Tetragonal Ba4Na4SeS3F4 from first principles

Ba4Na4SeS3F4 was derived from BaAgSeF (P4/nmm) by replacing Ag by Na, then replacing 75% of the Se by S in an ordered pattern.

How was it computed?
Structure relaxed by HSE06 in the program VASP. Relaxed separately: r2SCAN (VASP) and the machine-learned potential PET-MAD-S 1.6.

Computing times, on virtual CPUs of a shared Intel Xeon server
Method | k-points | One run
HSE06 (VASP) | 2×2×2 | 5.3 min on 8 CPUs
r2SCAN (VASP) | 4×4×4 | 5.4 min on 12 CPUs
Hartree-Fock (VASP) | 2×2×2 | 5.1 min on 8 CPUs
PET-MAD-S 1.6 | n/a | under 1 s on 1 CPU
One run is the wall time to compute the 16-atom cell from scratch, at fixed geometry with those k-points, plus any analysis of its bands, orbitals and charges, which differs between methods. Semilocal runs correct the energies, forces and stresses of HSE06 (VASP) for a coarse k-mesh, and a single run's time leaves them out.

The formation energy's elemental references include the S8 molecule. The HSE06 k-mesh is coarse, which can put its gap about 0.1 eV off.

Where are the atoms?
The crystal is tetragonal (I4mm). Its primitive cell in extended XYZ format, in Å:
16
Lattice="-4.3404 4.3404 0 -4.3404 -4.3404 0 4.3404 0 9.785" pbc="T T T"
F 0 -0.005 4.91
F -4.34 0.005 4.91
F -2.165 -2.17 4.91
F -2.176 2.17 4.91
S 2.17 0 8.026
S -2.17 0 8.026
S -4.34 2.17 1.731
Se -4.34 -2.17 1.789
Na 0 4.312 9.752
Na 0 0.029 9.752
Na -2.141 2.17 9.752
Na 2.141 2.17 9.752
Ba -6.511 0 3.396
Ba -2.17 0 3.396
Ba 0 2.17 6.406
Ba 0 -2.17 6.429

What does the calculation predict?
Property | Method and value
Band gap (eV) | HSE06 gives 4.15, r2SCAN gives 3.78
Formation energy (eV/atom) | HSE06 gives −2.504, r2SCAN gives −2.649, PET-MAD-S 1.6 gives −2.673
Volume per atom (Å³) | HSE06 gives 23.04, r2SCAN gives 22.92, PET-MAD-S 1.6 gives 23.05
Bulk modulus (GPa) | PET-MAD-S 1.6 gives 42

In HSE06 the gap is direct in this ordered cell; the valence edge is mainly S p and Se p. Hartree-Fock typically makes a semiconductor's gap 5.9 eV too wide. Hartree-Fock in the program VASP disagrees on the band gap, giving 10.42 eV.

What is known of its stability?
At 0 K, PET-MAD-S 1.6 finds no imaginary vibration in a supercell of 64 atoms.